Relaxed structures: Mg4HgS2Se3

Shear strain was applied to Mg4HgS2Se3 between [11-20] and [0001]. The strain is the decrease of the right angle between them, in hundredths of a radian. Indices refer to the conventional cell of the ordered crystal (R3m). Only the atoms relaxed in the strained cells.

Mg4HgS2Se3 (R3m), relaxed in BEEF-vdW (VASP):
{"group": "R3m", "cell": {"a": 4.204, "c": 51.65}, "sites": [["Hg", "3a", 0, 0, 0.6015], ["Mg", "3a", 0, 0, 0.0039], ["Mg", "3a", 0, 0, 0.1955], ["Mg", "3a", 0, 0, 0.3993], ["Mg", "3a", 0, 0, 0.8004], ["S", "3a", 0, 0, 0.0518], ["S", "3a", 0, 0, 0.8482], ["Se", "3a", 0, 0, 0.2459], ["Se", "3a", 0, 0, 0.4496], ["Se", "3a", 0, 0, 0.6539]]}

Mg4HgS2Se3 (R3m), +1.2% shear strain between [11-20] and [0001], relaxed in HSE06 (our DFT code):
10
Lattice="-2.0816 -0.0125 -3.6054 -2.0816 -0.0125 3.6054 2.1831 16.9785 1.2018" pbc="T T T"
Mg -2.066 3.333 -1.202
Se -2.041 5.912 -1.202
Mg 0.003 0.169 0
S 0.018 2.623 0
Mg 0.05 9.983 0
Se 0.081 12.562 0
Mg -2.043 6.802 1.202
S -2.029 9.255 1.202
Hg 0.076 13.626 2.403
Se 0.107 16.274 2.404

Mg4HgS2Se3 (R3m), +1.2% shear strain between [11-20] and [0001], relaxed in PBEsol (our DFT code):
10
Lattice="-2.076 -0.0125 -3.5957 -2.076 -0.0125 3.5957 2.1773 16.8942 1.1986" pbc="T T T"
Mg -2.061 3.309 -1.198
Se -2.034 5.882 -1.199
Mg 0.002 0.159 0
S 0.017 2.611 0
Mg 0.05 9.936 0
Se 0.082 12.511 0
Mg -2.037 6.77 1.198
S -2.024 9.22 1.199
Hg 0.077 13.556 2.397
Se 0.106 16.185 2.397

Mg4HgS2Se3 (R3m), +1.2% shear strain between [11-20] and [0001], relaxed in r2SCAN (our DFT code):
10
Lattice="-2.0796 -0.0125 -3.602 -2.0796 -0.0125 3.602 2.1811 16.9895 1.2007" pbc="T T T"
Mg -2.063 3.338 -1.201
Se -2.039 5.914 -1.201
Mg 0.006 0.17 0
S 0.019 2.626 0
Mg 0.049 9.985 0
Se 0.079 12.561 0
Mg -2.042 6.802 1.201
S -2.029 9.255 1.201
Hg 0.074 13.645 2.401
Se 0.11 16.294 2.402

Mg4HgS2Se3 (R3m), +1.2% shear strain between [11-20] and [0001], relaxed in BEEF-vdW (VASP):
10
Lattice="-2.1021 -0.0127 -3.641 -2.1021 -0.0127 3.641 2.2047 17.2284 1.2137" pbc="T T T"
Mg -2.087 3.392 -1.214
Se -2.065 5.994 -1.216
Mg 0.009 0.204 0.001
S 0.018 2.677 0
Mg 0.048 10.095 -0.001
Se 0.082 12.698 0.003
Mg -2.068 6.893 1.211
S -2.052 9.363 1.212
Hg 0.078 13.85 2.431
Se 0.114 16.558 2.428

Mg4HgS2Se3 (R3m), +2.4% shear strain between [11-20] and [0001], relaxed in HSE06 (our DFT code):
10
Lattice="-2.0816 -0.025 -3.6054 -2.0816 -0.025 3.6054 2.2847 16.991 1.2018" pbc="T T T"
Mg -2.05 3.321 -1.201
Se -2 5.899 -1.202
Mg 0.006 0.168 0.001
S 0.035 2.623 0.001
Mg 0.101 9.983 0
Se 0.162 12.562 -0.001
Mg -2.005 6.789 1.202
S -1.977 9.242 1.202
Hg 0.153 13.626 2.402
Se 0.213 16.273 2.404

Mg4HgS2Se3 (R3m), +2.4% shear strain between [11-20] and [0001], relaxed in PBEsol (our DFT code):
10
Lattice="-2.076 -0.0249 -3.5957 -2.076 -0.0249 3.5957 2.2786 16.9067 1.1986" pbc="T T T"
Mg -2.046 3.297 -1.198
Se -1.993 5.869 -1.199
Mg 0.004 0.159 0.001
S 0.034 2.611 0.001
Mg 0.1 9.936 0
Se 0.165 12.511 -0.001
Mg -1.999 6.757 1.198
S -1.972 9.207 1.198
Hg 0.155 13.556 2.396
Se 0.211 16.185 2.398

Mg4HgS2Se3 (R3m), +2.4% shear strain between [11-20] and [0001], relaxed in r2SCAN (our DFT code):
10
Lattice="-2.0796 -0.025 -3.602 -2.0796 -0.025 3.602 2.2826 17.002 1.2007" pbc="T T T"
Mg -2.046 3.326 -1.2
Se -1.999 5.901 -1.201
Mg 0.012 0.17 0.001
S 0.037 2.626 0.001
Mg 0.097 9.986 0
Se 0.158 12.561 -0.001
Mg -2.004 6.789 1.201
S -1.978 9.242 1.201
Hg 0.148 13.646 2.4
Se 0.22 16.294 2.402

Mg4HgS2Se3 (R3m), +2.4% shear strain between [11-20] and [0001], relaxed in BEEF-vdW (VASP):
10
Lattice="-2.1021 -0.0254 -3.641 -2.1021 -0.0254 3.641 2.3073 17.2411 1.2137" pbc="T T T"
Mg -2.068 3.38 -1.213
Se -2.026 5.981 -1.215
S 0.038 2.679 0.001
Mg 0.095 10.094 -0.003
Se 0.162 12.697 0.005
Mg -2.032 6.879 1.212
S -2.004 9.349 1.211
Hg 0.154 13.849 2.433
Se 0.228 16.559 2.426
Mg -2.083 0.18 3.639

Mg4HgS2Se3 (R3m), +3.6% shear strain between [11-20] and [0001], relaxed in HSE06 (our DFT code):
10
Lattice="-2.0816 -0.0376 -3.6054 -2.0816 -0.0376 3.6054 2.3863 17.0036 1.2018" pbc="T T T"
Mg -2.034 3.308 -1.201
Se -1.96 5.886 -1.202
Mg 0.009 0.168 0.002
S 0.053 2.623 0.001
Mg 0.151 9.984 0
Se 0.243 12.562 -0.003
Mg -1.967 6.777 1.202
S -1.925 9.23 1.202
Hg 0.23 13.626 2.4
Se 0.32 16.273 2.405

Mg4HgS2Se3 (R3m), +3.6% shear strain between [11-20] and [0001], relaxed in PBEsol (our DFT code):
10
Lattice="-2.076 -0.0374 -3.5957 -2.076 -0.0374 3.5957 2.3799 16.9192 1.1986" pbc="T T T"
Mg -2.031 3.284 -1.198
Se -1.953 5.857 -1.199
Mg 0.008 0.159 0.002
S 0.051 2.611 0.001
Mg 0.147 9.937 0
Se 0.248 12.511 -0.002
Mg -1.962 6.745 1.198
S -1.922 9.195 1.199
Hg 0.234 13.556 2.394
Se 0.319 16.185 2.399

Mg4HgS2Se3 (R3m), +3.6% shear strain between [11-20] and [0001], relaxed in r2SCAN (our DFT code):
10
Lattice="-2.0796 -0.0376 -3.602 -2.0796 -0.0376 3.602 2.384 17.0145 1.2007" pbc="T T T"
Mg -2.029 3.313 -1.199
Se -1.959 5.888 -1.201
Mg 0.017 0.17 0.002
S 0.056 2.625 0.002
Mg 0.146 9.986 0
Se 0.238 12.561 -0.003
Mg -1.967 6.777 1.201
S -1.927 9.23 1.201
Hg 0.223 13.646 2.397
Se 0.329 16.294 2.403

Mg4HgS2Se3 (R3m), +3.6% shear strain between [11-20] and [0001], relaxed in BEEF-vdW (VASP):
10
Lattice="-2.1021 -0.0381 -3.641 -2.1021 -0.0381 3.641 2.4098 17.2538 1.2137" pbc="T T T"
Mg -2.05 3.367 -1.211
Se -1.985 5.969 -1.214
S 0.057 2.678 0.003
Mg 0.141 10.094 -0.002
Se 0.242 12.697 0.001
Mg -1.993 6.868 1.213
S -1.955 9.337 1.212
Hg 0.231 13.849 2.429
Se 0.34 16.559 2.426
Mg -2.076 0.167 3.639
